Crystal record: GeBi2In2Se7 (P-3m1)

GeBi2In2Se7 was built from GeBi2Sb2Te7 (P-3m1; itself made from GeSb4Te7 by substitution) by replacing Sb by In, then replacing Te by Se.

How was it computed?
rev-vdW-DF2: plane-wave DFT (VASP), gave the structure
LAK: meta-GGA DFT (VASP), at the rev-vdW-DF2 geometry

Computing times, on virtual CPUs of a shared server
Method | k-points | One run
rev-vdW-DF2 (VASP) | 8×8×1 | 3.6 min on 4 CPUs
LAK (VASP) | 8×8×1 | 22 min on 2 CPUs
One run is the wall time to compute the 12-atom cell from scratch, at fixed geometry with those k-points, plus any analysis of its bands, orbitals and charges, which differs between methods.

Spin-orbit coupling is left out of the properties listed below, though the crystal holds Bi.

What does the calculation predict?
Band gap (eV): rev-vdW-DF2 gives 0.05, LAK gives 0.36
Formation energy (eV/atom): rev-vdW-DF2 gives −0.399
Volume per atom (Å³): rev-vdW-DF2 gives 26.52

What is known of its stability?
At 0 K, local-orbital LDA in the program CP2K finds it unstable, with imaginary vibration at the zone centre (down to 70i cm⁻¹).

Where are the atoms?
Trigonal, P-3m1 (No. 164), with a = 4.070 Å, c = 22.180 Å
Ge 1b (0, 0, 1/2)
In 2d (1/3, 2/3, 0.3455)
Se 2d (2/3, 1/3, 0.1627), 2c (0, 0, 0.2861), 2d (2/3, 1/3, 0.4292), 1a (0, 0, 0)
Bi 2d (1/3, 2/3, 0.0893)

In has 6 Se at 2.69 to 3.00 Å; Ge has 6 Se at 2.83 Å; Bi has 6 Se at 2.86 to 3.07 Å.